Relaxed structures: MgO

One point defect at a time was put into MgO: O vacancy; O interstitial; F interstitial. The perfect cell has 54 atoms. Its lattice was held, and the atoms relaxed.

A neutral O vacancy in MgO (Fm-3m), 54-atom cell, relaxed in r2SCAN:
{"group": "Fm-3m", "cell": {"a": 12.613}, "sites": [["Mg", "4a", 0, 0, 0], ["Mg", "24e", 0, 0, 0.3324], ["Mg", "32f", 0.1666, 0.1666, 0.3334], ["Mg", "48h", 0, 0.1666, 0.1666], ["O", "24e", 0, 0, 0.1665], ["O", "32f", 0.1666, 0.1666, 0.1666], ["O", "48i", 0, 0.1671, 0.3329]]}

A neutral O vacancy in MgO (Fm-3m), 54-atom cell, relaxed in r2SCAN+rVV10:
{"group": "Fm-3m", "cell": {"a": 12.586}, "sites": [["Mg", "4b", 0, 0, 0.5], ["Mg", "24e", 0, 0, 0.1675], ["Mg", "32f", 0.1666, 0.1666, 0.1666], ["Mg", "48i", 0, 0.1666, 0.3334], ["O", "24e", 0, 0, 0.3335], ["O", "32f", 0.1666, 0.1666, 0.3334], ["O", "48h", 0, 0.1671, 0.1671]]}

A neutral O interstitial in MgO (Fm-3m), 54-atom cell, relaxed in r2SCAN:
{"group": "R-3m", "cell": {"a": 8.919, "c": 21.847}, "sites": [["Mg", "3a", 0, 0, 0], ["Mg", "6c", 0, 0, 0.3328], ["Mg", "18f", 0, 0.3345, 0], ["Mg", "18h", 0.0981, 0.5491, 0.2264], ["Mg", "18h", 0.1099, 0.5549, 0.8894], ["Mg", "18h", 0.1107, 0.5554, 0.5552], ["O", "6c", 0, 0, 0.1664], ["O", "6c", 0, 0, 0.4677], ["O", "18g", 0, 0.3317, 0.5], ["O", "18h", 0.1058, 0.5529, 0.0525], ["O", "18h", 0.1097, 0.2194, 0.055], ["O", "18h", 0.1097, 0.5549, 0.3897]]}

A neutral O interstitial in MgO (Fm-3m), 54-atom cell, relaxed in r2SCAN+rVV10:
{"group": "R-3m", "cell": {"a": 8.899, "c": 21.799}, "sites": [["Mg", "3b", 0, 0, 0.5], ["Mg", "6c", 0, 0, 0.1671], ["Mg", "18g", 0, 0.3344, 0.5], ["Mg", "18h", 0.0981, 0.549, 0.7264], ["Mg", "18h", 0.1099, 0.5549, 0.3894], ["Mg", "18h", 0.1107, 0.5554, 0.0552], ["O", "6c", 0, 0, 0.0324], ["O", "6c", 0, 0, 0.3336], ["O", "18f", 0, 0.3317, 0], ["O", "18h", 0.1058, 0.5529, 0.5525], ["O", "18h", 0.1097, 0.2193, 0.555], ["O", "18h", 0.1097, 0.5548, 0.8897]]}

A neutral F interstitial in MgO (Fm-3m), 54-atom cell, spin-polarized, relaxed in r2SCAN:
{"group": "R3m", "cell": {"a": 8.919, "c": 21.847}, "sites": [["F", "3a", 0, 0, 0.4492], ["Mg", "3a", 0, 0, 0.3316], ["Mg", "3a", 0, 0, 0.6633], ["Mg", "3a", 0, 0, 0.9971], ["Mg", "9b", 0.0971, 0.5486, 0.2231], ["Mg", "9b", 0.1105, 0.5552, 0.8871], ["Mg", "9b", 0.1107, 0.5553, 0.5524], ["Mg", "9b", 0.214, 0.4279, 0.1051], ["Mg", "9b", 0.222, 0.444, 0.7752], ["Mg", "9b", 0.2222, 0.4444, 0.4405], ["Mg", "18c", 0.0013, 0.3338, 0.3305], ["O", "3a", 0, 0, 0.1637], ["O", "3a", 0, 0, 0.5343], ["O", "3a", 0, 0, 0.8306], ["O", "9b", 0.0998, 0.5499, 0.0493], ["O", "9b", 0.1095, 0.2189, 0.0522], ["O", "9b", 0.1095, 0.5548, 0.3867], ["O", "9b", 0.2187, 0.4374, 0.2781], ["O", "9b", 0.2191, 0.1096, 0.942], ["O", "9b", 0.2215, 0.443, 0.9411], ["O", "18c", 0.0016, 0.3348, 0.1637]]}

A neutral F interstitial in MgO (Fm-3m), 54-atom cell, spin-polarized, relaxed in PBEsol:
{"group": "R3m", "cell": {"a": 8.94, "c": 21.897}, "sites": [["F", "3a", 0, 0, 0.115], ["Mg", "3a", 0, 0, 0.3297], ["Mg", "3a", 0, 0, 0.6637], ["Mg", "3a", 0, 0, 0.9985], ["Mg", "9b", 0.0977, 0.5488, 0.8897], ["Mg", "9b", 0.1107, 0.5553, 0.2191], ["Mg", "9b", 0.1107, 0.5554, 0.5538], ["Mg", "9b", 0.2135, 0.4271, 0.7722], ["Mg", "9b", 0.222, 0.444, 0.4419], ["Mg", "9b", 0.222, 0.111, 0.4405], ["Mg", "18c", 0.0011, 0.3338, 0.9972], ["O", "3a", 0, 0, 0.2003], ["O", "3a", 0, 0, 0.4973], ["O", "3a", 0, 0, 0.8305], ["O", "9b", 0.0995, 0.5497, 0.7161], ["O", "9b", 0.1094, 0.2187, 0.7189], ["O", "9b", 0.1095, 0.5547, 0.0533], ["O", "9b", 0.2187, 0.4373, 0.9447], ["O", "9b", 0.2191, 0.1096, 0.6087], ["O", "9b", 0.2215, 0.443, 0.6078], ["O", "18c", 0.0013, 0.3344, 0.8303]]}

A neutral F interstitial in MgO (Fm-3m), 54-atom cell, spin-polarized, relaxed in r2SCAN+rVV10:
{"group": "R3m", "cell": {"a": 8.899, "c": 21.799}, "sites": [["F", "3a", 0, 0, 0.1218], ["Mg", "3a", 0, 0, 0.0043], ["Mg", "3a", 0, 0, 0.336], ["Mg", "3a", 0, 0, 0.6698], ["Mg", "9b", 0.0971, 0.5486, 0.8959], ["Mg", "9b", 0.1105, 0.5552, 0.5598], ["Mg", "9b", 0.1107, 0.5554, 0.2252], ["Mg", "9b", 0.2139, 0.4279, 0.7778], ["Mg", "9b", 0.222, 0.444, 0.4479], ["Mg", "9b", 0.2222, 0.1111, 0.4466], ["Mg", "18c", 0.0012, 0.3338, 0.0032], ["O", "3a", 0, 0, 0.2069], ["O", "3a", 0, 0, 0.5033], ["O", "3a", 0, 0, 0.8365], ["O", "9b", 0.0998, 0.5499, 0.7221], ["O", "9b", 0.1094, 0.2189, 0.725], ["O", "9b", 0.1095, 0.5547, 0.0594], ["O", "9b", 0.2187, 0.4375, 0.9508], ["O", "9b", 0.219, 0.1095, 0.6148], ["O", "9b", 0.2215, 0.443, 0.6138], ["O", "18c", 0.0016, 0.3347, 0.8364]]}
